Relaxed structures: PdSn5

In PdSn5, one Pd atom in 4 was replaced by Co, Zn or Au. All runs used one cell of 24 atoms, in which the atoms and the lattice relaxed.

PdSn5 (Fmmm), relaxed in r2SCAN+rVV10 (doubtful: the k-mesh, or the interpolation on it, may be too coarse):
{"group": "Fmmm", "cell": {"a": 9.33, "b": 9.391, "c": 13.663}, "sites": [["Pd", "8f", 0.25, 0.25, 0.25], ["Sn", "8e", 0.25, 0.25, 0], ["Sn", "16m", 0, 0.16, 0.3514], ["Sn", "16n", 0.1608, 0, 0.1484]]}

Co substituting for Pd in PdSn5 (Fmmm), 1 in 4, relaxed in r2SCAN:
{"group": "C222", "cell": {"a": 9.237, "b": 14.12, "c": 9.268}, "sites": [["Co", "2a", 0, 0, 0], ["Pd", "2b", 0, 0.5, 0], ["Pd", "2c", 0, 0.5, 0.5], ["Pd", "2d", 0, 0, 0.5], ["Sn", "4g", 0, 0.2768, 0], ["Sn", "4h", 0, 0.2537, 0.5], ["Sn", "8l", 0.0818, 0.0988, 0.2382], ["Sn", "8l", 0.0942, 0.4026, 0.254], ["Sn", "8l", 0.2321, 0.0974, 0.9148], ["Sn", "8l", 0.2456, 0.1004, 0.5904]]}

Co substituting for Pd in PdSn5 (Fmmm), 1 in 4, relaxed in PBEsol:
{"group": "C222", "cell": {"a": 9.237, "b": 13.708, "c": 9.233}, "sites": [["Co", "2a", 0, 0, 0], ["Pd", "2b", 0, 0.5, 0], ["Pd", "2c", 0, 0.5, 0.5], ["Pd", "2d", 0, 0, 0.5], ["Sn", "4g", 0, 0.2575, 0], ["Sn", "4h", 0, 0.2476, 0.5], ["Sn", "8l", 0.0874, 0.098, 0.2399], ["Sn", "8l", 0.0891, 0.3977, 0.2514], ["Sn", "8l", 0.2377, 0.0987, 0.9134], ["Sn", "8l", 0.2494, 0.1018, 0.5898]]}

Co substituting for Pd in PdSn5 (Fmmm), 1 in 4, relaxed in r2SCAN+rVV10:
{"group": "C222", "cell": {"a": 9.199, "b": 13.939, "c": 9.221}, "sites": [["Co", "2a", 0, 0, 0], ["Pd", "2b", 0, 0.5, 0], ["Pd", "2c", 0, 0.5, 0.5], ["Pd", "2d", 0, 0, 0.5], ["Sn", "4g", 0, 0.2684, 0], ["Sn", "4h", 0, 0.2503, 0.5], ["Sn", "8l", 0.0843, 0.0988, 0.2383], ["Sn", "8l", 0.0919, 0.4, 0.2529], ["Sn", "8l", 0.234, 0.0984, 0.9143], ["Sn", "8l", 0.2474, 0.1011, 0.5906]]}

Zn substituting for Pd in PdSn5 (Fmmm), 1 in 4, relaxed in r2SCAN:
{"group": "C222", "cell": {"a": 9.398, "b": 14.049, "c": 9.356}, "sites": [["Pd", "2b", 0, 0.5, 0], ["Pd", "2c", 0, 0.5, 0.5], ["Pd", "2d", 0, 0, 0.5], ["Sn", "4g", 0, 0.253, 0], ["Sn", "4h", 0, 0.2581, 0.5], ["Sn", "8l", 0.0779, 0.1077, 0.2576], ["Sn", "8l", 0.0986, 0.4048, 0.2491], ["Sn", "8l", 0.2418, 0.3971, 0.9115], ["Sn", "8l", 0.2497, 0.3995, 0.5867], ["Zn", "2a", 0, 0, 0]]}

Zn substituting for Pd in PdSn5 (Fmmm), 1 in 4, relaxed in PBEsol:
{"group": "C222", "cell": {"a": 9.352, "b": 13.767, "c": 9.317}, "sites": [["Pd", "2b", 0, 0.5, 0], ["Pd", "2c", 0, 0.5, 0.5], ["Pd", "2d", 0, 0, 0.5], ["Sn", "4g", 0, 0.2488, 0], ["Sn", "4h", 0, 0.2528, 0.5], ["Sn", "8l", 0.0844, 0.1053, 0.256], ["Sn", "8l", 0.092, 0.4005, 0.2493], ["Sn", "8l", 0.2424, 0.396, 0.9115], ["Sn", "8l", 0.2497, 0.3982, 0.5875], ["Zn", "2a", 0, 0, 0]]}

Zn substituting for Pd in PdSn5 (Fmmm), 1 in 4, relaxed in r2SCAN+rVV10:
{"group": "C222", "cell": {"a": 9.349, "b": 13.94, "c": 9.301}, "sites": [["Pd", "2b", 0, 0.5, 0], ["Pd", "2c", 0, 0.5, 0.5], ["Pd", "2d", 0, 0, 0.5], ["Sn", "4g", 0, 0.2522, 0], ["Sn", "4h", 0, 0.2573, 0.5], ["Sn", "8l", 0.0795, 0.1078, 0.2569], ["Sn", "8l", 0.0976, 0.4035, 0.249], ["Sn", "8l", 0.2424, 0.3964, 0.9112], ["Sn", "8l", 0.25, 0.3986, 0.5869], ["Zn", "2a", 0, 0, 0]]}

Au substituting for Pd in PdSn5 (Fmmm), 1 in 4, relaxed in r2SCAN:
{"group": "C222", "cell": {"a": 9.461, "b": 13.907, "c": 9.402}, "sites": [["Au", "2a", 0, 0, 0], ["Pd", "2b", 0, 0.5, 0], ["Pd", "2c", 0, 0.5, 0.5], ["Pd", "2d", 0, 0, 0.5], ["Sn", "4g", 0, 0.2565, 0], ["Sn", "4h", 0, 0.2716, 0.5], ["Sn", "8l", 0.0764, 0.112, 0.2592], ["Sn", "8l", 0.104, 0.4072, 0.2483], ["Sn", "8l", 0.2457, 0.0989, 0.5899], ["Sn", "8l", 0.246, 0.3969, 0.9118]]}

Au substituting for Pd in PdSn5 (Fmmm), 1 in 4, relaxed in PBEsol:
{"group": "C222", "cell": {"a": 9.42, "b": 13.556, "c": 9.388}, "sites": [["Au", "2a", 0, 0, 0], ["Pd", "2b", 0, 0.5, 0], ["Pd", "2c", 0, 0.5, 0.5], ["Pd", "2d", 0, 0, 0.5], ["Sn", "4g", 0, 0.2498, 0], ["Sn", "4h", 0, 0.2586, 0.5], ["Sn", "8l", 0.0858, 0.1075, 0.2572], ["Sn", "8l", 0.0945, 0.4011, 0.249], ["Sn", "8l", 0.2441, 0.3953, 0.9097], ["Sn", "8l", 0.2479, 0.1018, 0.589]]}

Au substituting for Pd in PdSn5 (Fmmm), 1 in 4, relaxed in r2SCAN+rVV10:
{"group": "C222", "cell": {"a": 9.414, "b": 13.76, "c": 9.36}, "sites": [["Au", "2a", 0, 0, 0], ["Pd", "2b", 0, 0.5, 0], ["Pd", "2c", 0, 0.5, 0.5], ["Pd", "2d", 0, 0, 0.5], ["Sn", "4g", 0, 0.2554, 0], ["Sn", "4h", 0, 0.2683, 0.5], ["Sn", "8l", 0.0783, 0.1121, 0.2587], ["Sn", "8l", 0.1026, 0.4057, 0.2484], ["Sn", "8l", 0.2458, 0.1003, 0.5896], ["Sn", "8l", 0.2459, 0.396, 0.9108]]}
